Tetragonal Zr2Ge from first principles

The starting structure is a calculated one, made by putting other elements into a structure from the Materials Project or the Crystallography Open Database and relaxing it with the learned potential PET-OMat.

VASP relaxed the cell in r2SCAN, with PBE PAW potentials (Ge_d, Zr_sv), a 500 eV cutoff, Gaussian smearing of 0.1 eV. That geometry also served for the hybrid HSE06 (VASP). A copy was also relaxed with PBEsol (GPAW) and the machine-learned potential PET-MAD-S 1.6.

Computing times, on virtual CPUs of a shared Intel Xeon server
Method | k-points | One run
r2SCAN (VASP) | 8×8×8 | not given
r2SCAN (GPAW) | 8×8×8 | 2.8 min on 8 CPUs
PBEsol (GPAW) | 8×8×8 | 3.5 min on 2 CPUs
MS-B86bl (VASP) | 8×8×8 | not given
HSE06 (VASP) | 8×8×8 | not given
PET-MAD-S 1.6 | n/a | under 1 s on 1 CPU
One run is the wall time to compute the 6-atom cell from scratch, at fixed geometry with those k-points, plus any analysis of its bands, orbitals and charges, which differs between methods. HSE06 (VASP) takes its exact exchange from every second k-point along each axis.

HSE06 tends to make a metal's bands too wide and its moments too large, so a GGA is often nearer to measurement. The density of states is a broadened average over interpolated bands, and can be 20% or more from the value at the Fermi level itself.

The crystal is tetragonal (I4/mcm). Its primitive cell in POSCAR format:
Zr2Ge
1.0
-3.3376 3.3376 2.6963
3.3376 -3.3376 2.6963
3.3376 3.3376 -2.6963
Ge Zr
2 4
Direct
0.25 0.25 0
0.75 0.75 0
0.656 0.156 0.8121
0.344 0.844 0.1879
0.156 0.344 0.5
0.844 0.656 0.5

At 0 K, PBEsol finds no imaginary vibration at the zone centre.

Formation energy (eV/atom): r2SCAN gives −0.815, PBEsol gives −0.811, PET-MAD-S 1.6 gives −0.799
Volume per atom (Å³): r2SCAN gives 20.02, PBEsol gives 19.40, PET-MAD-S 1.6 gives 20.18
Bulk modulus (GPa): PBEsol gives 131, PET-MAD-S 1.6 gives 113
Density of states at E_F (states/eV per atom): r2SCAN gives 0.45, HSE06 gives 0.34, PBEsol gives 0.54
Shear modulus (GPa): PBEsol gives 90, PET-MAD-S 1.6 gives 66
Debye temperature from elasticity (K): PBEsol gives 431, PET-MAD-S 1.6 gives 374
Highest phonon at Γ (cm⁻¹): PBEsol gives 269, PET-MAD-S 1.6 gives 240

It has no band gap in r2SCAN, and the states at the Fermi level are mainly Zr d. It has none in HSE06 either.